Relaxed structures: Ba2Mg2SeS3

A uniaxial stress strained Ba2Mg2SeS3 along [001]. Positive strain is tensile. Indices refer to the conventional cell of the ordered crystal (Pmm2). The atoms and the rest of the lattice relaxed, so that the only stress is the imposed one.

Ba2Mg2SeS3 (Pmm2), relaxed in r2SCAN:
{"group": "Pmm2", "cell": {"a": 4.286, "b": 5.091, "c": 9.631}, "sites": [["Ba", "1a", 0, 0, 0.1802], ["Ba", "1d", 0.5, 0.5, 0.827], ["Mg", "1a", 0, 0, 0.5796], ["Mg", "1d", 0.5, 0.5, 0.4128], ["S", "1b", 0, 0.5, 0.5565], ["S", "1c", 0.5, 0, 0.4393], ["S", "1d", 0.5, 0.5, 0.1555], ["Se", "1a", 0, 0, 0.8491]]}

Ba2Mg2SeS3 (Pmm2), relaxed in r2SCAN+D3(BJ)-ATM:
{"group": "Pmm2", "cell": {"a": 4.258, "b": 5.072, "c": 9.588}, "sites": [["Ba", "1a", 0, 0, 0.1803], ["Ba", "1d", 0.5, 0.5, 0.8267], ["Mg", "1a", 0, 0, 0.5798], ["Mg", "1d", 0.5, 0.5, 0.4126], ["S", "1b", 0, 0.5, 0.557], ["S", "1c", 0.5, 0, 0.4389], ["S", "1d", 0.5, 0.5, 0.1551], ["Se", "1a", 0, 0, 0.8494]]}

Ba2Mg2SeS3 (Pmm2), -1% uniaxial strain along [001], relaxed in r2SCAN:
{"group": "Pmm2", "cell": {"a": 4.304, "b": 5.095, "c": 9.536}, "sites": [["Ba", "1a", 0, 0, 0.1813], ["Ba", "1d", 0.5, 0.5, 0.8262], ["Mg", "1a", 0, 0, 0.5797], ["Mg", "1d", 0.5, 0.5, 0.4127], ["S", "1b", 0, 0.5, 0.555], ["S", "1c", 0.5, 0, 0.4408], ["S", "1d", 0.5, 0.5, 0.1546], ["Se", "1a", 0, 0, 0.8498]]}

Ba2Mg2SeS3 (Pmm2), -1% uniaxial strain along [001], relaxed in PBEsol:
{"group": "Pmm2", "cell": {"a": 4.23, "b": 5.058, "c": 9.459}, "sites": [["Ba", "1a", 0, 0, 0.1804], ["Ba", "1d", 0.5, 0.5, 0.827], ["Mg", "1a", 0, 0, 0.5809], ["Mg", "1d", 0.5, 0.5, 0.4116], ["S", "1b", 0, 0.5, 0.5596], ["S", "1c", 0.5, 0, 0.4364], ["S", "1d", 0.5, 0.5, 0.1521], ["Se", "1a", 0, 0, 0.852]]}

Ba2Mg2SeS3 (Pmm2), +1% uniaxial strain along [001], relaxed in r2SCAN:
{"group": "Pmm2", "cell": {"a": 4.271, "b": 5.085, "c": 9.728}, "sites": [["Ba", "1a", 0, 0, 0.1793], ["Ba", "1d", 0.5, 0.5, 0.8277], ["Mg", "1a", 0, 0, 0.5794], ["Mg", "1d", 0.5, 0.5, 0.4129], ["S", "1b", 0, 0.5, 0.5578], ["S", "1c", 0.5, 0, 0.438], ["S", "1d", 0.5, 0.5, 0.1564], ["Se", "1a", 0, 0, 0.8485]]}

Ba2Mg2SeS3 (Pmm2), +1% uniaxial strain along [001], relaxed in PBEsol:
{"group": "Pmm2", "cell": {"a": 4.196, "b": 5.047, "c": 9.65}, "sites": [["Ba", "1a", 0, 0, 0.1784], ["Ba", "1d", 0.5, 0.5, 0.8287], ["Mg", "1a", 0, 0, 0.5807], ["Mg", "1d", 0.5, 0.5, 0.4116], ["S", "1b", 0, 0.5, 0.5622], ["S", "1c", 0.5, 0, 0.4338], ["S", "1d", 0.5, 0.5, 0.1538], ["Se", "1a", 0, 0, 0.8508]]}

Ba2Mg2SeS3 (Pmm2), +2% uniaxial strain along [001], relaxed in r2SCAN:
{"group": "Pmm2", "cell": {"a": 4.258, "b": 5.078, "c": 9.825}, "sites": [["Ba", "1a", 0, 0, 0.1786], ["Ba", "1d", 0.5, 0.5, 0.8283], ["Mg", "1a", 0, 0, 0.5791], ["Mg", "1d", 0.5, 0.5, 0.4131], ["S", "1b", 0, 0.5, 0.5589], ["S", "1c", 0.5, 0, 0.4369], ["S", "1d", 0.5, 0.5, 0.1574], ["Se", "1a", 0, 0, 0.8478]]}

Ba2Mg2SeS3 (Pmm2), +2% uniaxial strain along [001], relaxed in PBEsol:
{"group": "Pmm2", "cell": {"a": 4.182, "b": 5.041, "c": 9.746}, "sites": [["Ba", "1a", 0, 0, 0.1775], ["Ba", "1d", 0.5, 0.5, 0.8293], ["Mg", "1a", 0, 0, 0.5805], ["Mg", "1d", 0.5, 0.5, 0.4117], ["S", "1b", 0, 0.5, 0.5633], ["S", "1c", 0.5, 0, 0.4327], ["S", "1d", 0.5, 0.5, 0.1547], ["Se", "1a", 0, 0, 0.8502]]}

Ba2Mg2SeS3 (Pmm2), +2% uniaxial strain along [001], relaxed in r2SCAN+D3(BJ)-ATM:
{"group": "Pmm2", "cell": {"a": 4.228, "b": 5.061, "c": 9.78}, "sites": [["Ba", "1a", 0, 0, 0.1785], ["Ba", "1d", 0.5, 0.5, 0.828], ["Mg", "1a", 0, 0, 0.5794], ["Mg", "1d", 0.5, 0.5, 0.4129], ["S", "1b", 0, 0.5, 0.5596], ["S", "1c", 0.5, 0, 0.4364], ["S", "1d", 0.5, 0.5, 0.157], ["Se", "1a", 0, 0, 0.8481]]}

Ba2Mg2SeS3 (Pmm2), +2% uniaxial strain along [001], other dimensions held, relaxed in r2SCAN:
{"group": "Pmm2", "cell": {"a": 4.287, "b": 5.091, "c": 9.825}, "sites": [["Ba", "1a", 0, 0, 0.179], ["Ba", "1d", 0.5, 0.5, 0.8281], ["Mg", "1a", 0, 0, 0.5789], ["Mg", "1d", 0.5, 0.5, 0.4132], ["S", "1b", 0, 0.5, 0.5579], ["S", "1c", 0.5, 0, 0.4377], ["S", "1d", 0.5, 0.5, 0.1575], ["Se", "1a", 0, 0, 0.8477]]}

Ba2Mg2SeS3 (Pmm2), +2% uniaxial strain along [001], other dimensions held, relaxed in PBEsol:
{"group": "Pmm2", "cell": {"a": 4.212, "b": 5.053, "c": 9.746}, "sites": [["Ba", "1a", 0, 0, 0.1779], ["Ba", "1d", 0.5, 0.5, 0.8292], ["Mg", "1a", 0, 0, 0.5803], ["Mg", "1d", 0.5, 0.5, 0.4119], ["S", "1b", 0, 0.5, 0.5623], ["S", "1c", 0.5, 0, 0.4335], ["S", "1d", 0.5, 0.5, 0.1549], ["Se", "1a", 0, 0, 0.85]]}
